Relaxed structures: Zr2GaN

One point defect at a time was put into Zr2GaN: N vacancy; Ga vacancy; Zr vacancy (site 1 of 2). The perfect cell has 28 atoms. Its lattice was held, and the atoms relaxed.

Zr2GaN (R3m), relaxed in r2SCAN+D3(BJ):
{"group": "R3m", "cell": {"a": 3.236, "c": 21.08}, "sites": [["Ga", "3a", 0, 0, 0.4392], ["N", "3a", 0, 0, 0.6078], ["Zr", "3a", 0, 0, 0.0002], ["Zr", "3a", 0, 0, 0.2128]]}

A neutral N vacancy in Zr2GaN (R3m), 28-atom cell, relaxed in r2SCAN:
{"group": "R3", "cell": {"a": 8.6, "c": 21.174}, "sites": [["Ga", "3a", 0, 0, 0.9893], ["Ga", "9b", 0.0445, 0.8143, 0.6556], ["Ga", "9b", 0.1362, 0.4274, 0.9895], ["N", "9b", 0.0459, 0.8102, 0.4874], ["N", "9b", 0.1439, 0.4322, 0.8202], ["Zr", "3a", 0, 0, 0.2165], ["Zr", "3a", 0, 0, 0.428], ["Zr", "9b", 0.0442, 0.8061, 0.0956], ["Zr", "9b", 0.0489, 0.8045, 0.8834], ["Zr", "9b", 0.138, 0.4231, 0.4288], ["Zr", "9b", 0.1416, 0.4281, 0.2143]]}

A neutral N vacancy in Zr2GaN (R3m), 28-atom cell, relaxed in PBEsol:
{"group": "R3", "cell": {"a": 8.525, "c": 21.052}, "sites": [["Ga", "3a", 0, 0, 0.9891], ["Ga", "9b", 0.0453, 0.8119, 0.6555], ["Ga", "9b", 0.1385, 0.4268, 0.9894], ["N", "9b", 0.0465, 0.8098, 0.4878], ["N", "9b", 0.1433, 0.431, 0.8208], ["Zr", "3a", 0, 0, 0.216], ["Zr", "3a", 0, 0, 0.4285], ["Zr", "9b", 0.0446, 0.8067, 0.0959], ["Zr", "9b", 0.0488, 0.8053, 0.8829], ["Zr", "9b", 0.1384, 0.4233, 0.4284], ["Zr", "9b", 0.1415, 0.4282, 0.2142]]}

A neutral N vacancy in Zr2GaN (R3m), 28-atom cell, relaxed in r2SCAN+D3(BJ):
{"group": "R3", "cell": {"a": 8.563, "c": 21.08}, "sites": [["Ga", "3a", 0, 0, 0.5821], ["Ga", "9b", 0.0423, 0.24, 0.2486], ["Ga", "9b", 0.1475, 0.7112, 0.5825], ["N", "9b", 0.0451, 0.2346, 0.4178], ["N", "9b", 0.1435, 0.7127, 0.7507], ["Zr", "3a", 0, 0, 0.1438], ["Zr", "3a", 0, 0, 0.3546], ["Zr", "9b", 0.0468, 0.2384, 0.0236], ["Zr", "9b", 0.0481, 0.243, 0.8095], ["Zr", "9b", 0.1382, 0.7155, 0.3545], ["Zr", "9b", 0.1396, 0.7109, 0.1427]]}

A neutral Ga vacancy in Zr2GaN (R3m), 28-atom cell, relaxed in r2SCAN:
{"group": "R3", "cell": {"a": 8.6, "c": 21.174}, "sites": [["Ga", "9b", 0.0427, 0.8126, 0.656], ["Ga", "9b", 0.1401, 0.4357, 0.9894], ["N", "3a", 0, 0, 0.826], ["N", "9b", 0.0445, 0.805, 0.4866], ["N", "9b", 0.1429, 0.4275, 0.8199], ["Zr", "3a", 0, 0, 0.2136], ["Zr", "3a", 0, 0, 0.4296], ["Zr", "9b", 0.0488, 0.8101, 0.0936], ["Zr", "9b", 0.0497, 0.8061, 0.8831], ["Zr", "9b", 0.1422, 0.4292, 0.2152], ["Zr", "9b", 0.1447, 0.4317, 0.4297]]}

A neutral Ga vacancy in Zr2GaN (R3m), 28-atom cell, relaxed in PBEsol:
{"group": "R3", "cell": {"a": 8.525, "c": 21.052}, "sites": [["Ga", "9b", 0.0438, 0.8138, 0.6559], ["Ga", "9b", 0.1395, 0.4363, 0.9892], ["N", "3a", 0, 0, 0.8258], ["N", "9b", 0.0448, 0.8051, 0.4872], ["N", "9b", 0.1431, 0.4278, 0.8202], ["Zr", "3a", 0, 0, 0.2132], ["Zr", "3a", 0, 0, 0.4296], ["Zr", "9b", 0.0488, 0.8093, 0.0938], ["Zr", "9b", 0.0498, 0.8068, 0.8829], ["Zr", "9b", 0.1424, 0.4292, 0.2146], ["Zr", "9b", 0.1448, 0.4316, 0.4299]]}

A neutral Ga vacancy in Zr2GaN (R3m), 28-atom cell, relaxed in r2SCAN+D3(BJ):
{"group": "R3", "cell": {"a": 8.563, "c": 21.08}, "sites": [["Ga", "9b", 0.037, 0.2306, 0.2487], ["Ga", "9b", 0.1466, 0.7096, 0.5821], ["N", "3a", 0, 0, 0.7453], ["N", "9b", 0.0487, 0.2391, 0.4182], ["N", "9b", 0.1381, 0.7111, 0.7514], ["Zr", "3a", 0, 0, 0.142], ["Zr", "3a", 0, 0, 0.3578], ["Zr", "9b", 0.0464, 0.2375, 0.0228], ["Zr", "9b", 0.0464, 0.235, 0.8085], ["Zr", "9b", 0.1396, 0.7164, 0.3545], ["Zr", "9b", 0.1436, 0.7153, 0.145]]}

A neutral Zr vacancy (site 1 of 2) in Zr2GaN (R3m), 28-atom cell, relaxed in r2SCAN:
{"group": "R3", "cell": {"a": 8.6, "c": 21.174}, "sites": [["Ga", "3a", 0, 0, 0.5617], ["Ga", "9b", 0.0417, 0.8085, 0.2269], ["Ga", "9b", 0.1391, 0.4405, 0.5615], ["N", "3a", 0, 0, 0.3934], ["N", "9b", 0.0483, 0.7998, 0.0606], ["N", "9b", 0.1412, 0.4289, 0.3907], ["Zr", "3a", 0, 0, 0.7842], ["Zr", "9b", 0.0511, 0.8055, 0.6666], ["Zr", "9b", 0.0548, 0.815, 0.4551], ["Zr", "9b", 0.1447, 0.4248, 0.002], ["Zr", "9b", 0.1485, 0.4361, 0.7833]]}

A neutral Zr vacancy (site 1 of 2) in Zr2GaN (R3m), 28-atom cell, relaxed in PBEsol:
{"group": "R3", "cell": {"a": 8.525, "c": 21.052}, "sites": [["Ga", "3a", 0, 0, 0.5616], ["Ga", "9b", 0.0438, 0.8091, 0.2267], ["Ga", "9b", 0.1405, 0.4391, 0.5616], ["N", "3a", 0, 0, 0.3935], ["N", "9b", 0.0482, 0.8013, 0.0607], ["N", "9b", 0.141, 0.4286, 0.3912], ["Zr", "3a", 0, 0, 0.7839], ["Zr", "9b", 0.0504, 0.8056, 0.6669], ["Zr", "9b", 0.0547, 0.8152, 0.4545], ["Zr", "9b", 0.1445, 0.4247, 0.002], ["Zr", "9b", 0.1478, 0.435, 0.7832]]}

A neutral Zr vacancy (site 1 of 2) in Zr2GaN (R3m), 28-atom cell, relaxed in r2SCAN+D3(BJ):
{"group": "R3", "cell": {"a": 8.563, "c": 21.08}, "sites": [["Ga", "3a", 0, 0, 0.4383], ["Ga", "9b", 0.0293, 0.2204, 0.1049], ["Ga", "9b", 0.1428, 0.7091, 0.4398], ["N", "3a", 0, 0, 0.6064], ["N", "9b", 0.0458, 0.2377, 0.2762], ["N", "9b", 0.1334, 0.7149, 0.606], ["Zr", "3a", 0, 0, 0.216], ["Zr", "9b", 0.0457, 0.2309, 0.8831], ["Zr", "9b", 0.0533, 0.2419, 0.6649], ["Zr", "9b", 0.1386, 0.7183, 0.0006], ["Zr", "9b", 0.1482, 0.7216, 0.2112]]}
